Relaxed structures: Mo4SSe7

In Mo4SSe7, one Mo atom in 12 (site 2 of 4) was replaced by Al or W. All runs used one cell of 36 atoms, in which the atoms and the lattice relaxed.

Al substituting for Mo (site 2 of 4) in Mo4SSe7 (P3m1), 1 in 12, spin-polarized, relaxed in r2SCAN+D3(BJ) (VASP):
{"group": "P31m", "cell": {"a": 5.725, "c": 25.755}, "sites": [["Al", "1a", 0, 0, 0.1222], ["Mo", "1a", 0, 0, 0.6264], ["Mo", "2b", "1/3", "2/3", 0.1222], ["Mo", "2b", "1/3", "2/3", 0.6264], ["Mo", "3c", 0, 0.3335, 0.8792], ["Mo", "3c", 0, 0.3335, 0.3744], ["S", "1a", 0, 0, 0.9373], ["S", "2b", "1/3", "2/3", 0.9374], ["Se", "1a", 0, 0, 0.3102], ["Se", "1a", 0, 0, 0.4387], ["Se", "1a", 0, 0, 0.8145], ["Se", "2b", "1/3", "2/3", 0.3101], ["Se", "2b", "1/3", "2/3", 0.4387], ["Se", "2b", "1/3", "2/3", 0.8144], ["Se", "3c", 0, 0.3333, 0.5621], ["Se", "3c", 0, 0.3333, 0.6907], ["Se", "3c", 0, 0.3383, 0.1868], ["Se", "3c", 0, 0.3385, 0.0576]]}

Al substituting for Mo (site 2 of 4) in Mo4SSe7 (P3m1), 1 in 12, spin-polarized, relaxed in rev-vdW-DF2 (VASP) (doubtful):
{"group": "P31m", "cell": {"a": 5.715, "c": 25.845}, "sites": [["Al", "1a", 0, 0, 0.1221], ["Mo", "1a", 0, 0, 0.6265], ["Mo", "2b", "1/3", "2/3", 0.122], ["Mo", "2b", "1/3", "2/3", 0.6265], ["Mo", "3c", 0, 0.3334, 0.8791], ["Mo", "3c", 0, 0.3335, 0.3747], ["S", "1a", 0, 0, 0.9375], ["S", "2b", "1/3", "2/3", 0.9376], ["Se", "1a", 0, 0, 0.3097], ["Se", "1a", 0, 0, 0.4396], ["Se", "1a", 0, 0, 0.8137], ["Se", "2b", "1/3", "2/3", 0.3096], ["Se", "2b", "1/3", "2/3", 0.4396], ["Se", "2b", "1/3", "2/3", 0.8137], ["Se", "3c", 0, 0.3333, 0.5615], ["Se", "3c", 0, 0.3333, 0.6914], ["Se", "3c", 0, 0.3396, 0.1878], ["Se", "3c", 0, 0.3399, 0.0563]]}

W substituting for Mo (site 2 of 4) in Mo4SSe7 (P3m1), 1 in 12, relaxed in r2SCAN+D3(BJ) (VASP):
{"group": "P31m", "cell": {"a": 5.689, "c": 25.84}, "sites": [["Mo", "1a", 0, 0, 0.6265], ["Mo", "2b", "1/3", "2/3", 0.1222], ["Mo", "2b", "1/3", "2/3", 0.6265], ["Mo", "3c", 0, 0.3333, 0.3744], ["Mo", "3c", 0, 0.3333, 0.8792], ["S", "1a", 0, 0, 0.9375], ["S", "2b", "1/3", "2/3", 0.9374], ["Se", "1a", 0, 0, 0.31], ["Se", "1a", 0, 0, 0.4387], ["Se", "1a", 0, 0, 0.8144], ["Se", "2b", "1/3", "2/3", 0.31], ["Se", "2b", "1/3", "2/3", 0.4387], ["Se", "2b", "1/3", "2/3", 0.8144], ["Se", "3c", 0, 0.3331, 0.1866], ["Se", "3c", 0, 0.3331, 0.0577], ["Se", "3c", 0, "1/3", 0.5621], ["Se", "3c", 0, "1/3", 0.6908], ["W", "1a", 0, 0, 0.1222]]}

W substituting for Mo (site 2 of 4) in Mo4SSe7 (P3m1), 1 in 12, relaxed in rev-vdW-DF2 (VASP):
{"group": "P31m", "cell": {"a": 5.69, "c": 25.879}, "sites": [["Mo", "1a", 0, 0, 0.6265], ["Mo", "2b", "1/3", "2/3", 0.1221], ["Mo", "2b", "1/3", "2/3", 0.6265], ["Mo", "3c", 0, 0.3333, 0.3743], ["Mo", "3c", 0, 0.3333, 0.8793], ["S", "1a", 0, 0, 0.938], ["S", "2b", "1/3", "2/3", 0.938], ["Se", "1a", 0, 0, 0.3092], ["Se", "1a", 0, 0, 0.4394], ["Se", "1a", 0, 0, 0.8138], ["Se", "2b", "1/3", "2/3", 0.3093], ["Se", "2b", "1/3", "2/3", 0.4394], ["Se", "2b", "1/3", "2/3", 0.8138], ["Se", "3c", 0, "1/3", 0.5614], ["Se", "3c", 0, "1/3", 0.6916], ["Se", "3c", 0, 0.3335, 0.1873], ["Se", "3c", 0, 0.3335, 0.057], ["W", "1a", 0, 0, 0.1221]]}
